Hexagonal NaIBr2 from first principles

The starting structure is a calculated one from the Alexandria database (agm003618485).

Method
The geometry is from HSE06 (our DFT code, 420 eV cutoff) under symmetry constraints. Single-point runs followed with SCAN+rVV10 (VASP). Values from r2SCAN (our DFT code) and the machine-learned potential PET-OMat-S follow a separate relaxation.

Computing times, on virtual CPUs of a shared AMD EPYC server
Method | k-points | One run
HSE06 (our DFT code) | 6×6×2 | 49 s on 2 CPUs
HSE06 (VASP) | 4×4×1 | not given
r2SCAN (our DFT code) | 6×6×2 | 36 s on 1 CPU
SCAN+rVV10 (VASP) | 6×6×2 | not given
r2SCAN+D3(BJ) (our DFT code) | 6×6×2 | 24 s on 1 CPU
PET-OMat-S | n/a | under 1 s on 1 CPU
One run is the wall time to compute the 8-atom cell from scratch, at fixed geometry with those k-points, plus any analysis of its bands, orbitals and charges, which differs between methods. Semilocal runs correct the energies, forces and stresses of HSE06 (VASP) for a coarse k-mesh, and a single run's time leaves them out.

Spin-orbit coupling is left out of the properties listed below, though the crystal holds I. The formation energy's elemental references include the Br2 molecule and the I2 molecule. SCAN+rVV10 is the meta-GGA SCAN with nonlocal correlation for dispersion forces. SCAN+rVV10 typically makes a semiconductor's gap 0.8 eV too narrow.

Structure
The crystal is hexagonal (P63/mmc). Its primitive cell in POSCAR format:
NaIBr2
1.0
4.6572 0 0
-2.3286 4.0332 0
0 0 16.4455
Na Br I
2 4 2
Direct
0 0 0
0 0 0.5
0.3333 0.6667 0.0855
0.6667 0.3333 0.9145
0.6667 0.3333 0.5855
0.3333 0.6667 0.4145
0.3333 0.6667 0.25
0.6667 0.3333 0.75

Na has 6 Br at 3.03 Å.

Properties
Property | Method and value
Band gap (eV) | HSE06 gives 2.35, r2SCAN gives 1.43, SCAN+rVV10 gives 1.55
Formation energy (eV/atom) | HSE06 gives −0.952, r2SCAN gives −1.062, PET-OMat-S gives −0.978
Volume per atom (Å³) | HSE06 gives 38.61, r2SCAN gives 37.22, PET-OMat-S gives 39.74
Bulk modulus (GPa) | PET-OMat-S gives 11
Harmonic-mean electron mass (m_e) | r2SCAN gives 0.437, SCAN+rVV10 gives 0.453
Harmonic-mean hole mass (m_e) | r2SCAN gives 1.45, SCAN+rVV10 gives 1.57

In HSE06 the gap is direct; the valence edge is mainly I p and Br p; the conduction edge is mainly I p and Br p.

Stability
At 0 K, PBEsol in our DFT code finds almost no stiffness against one strain.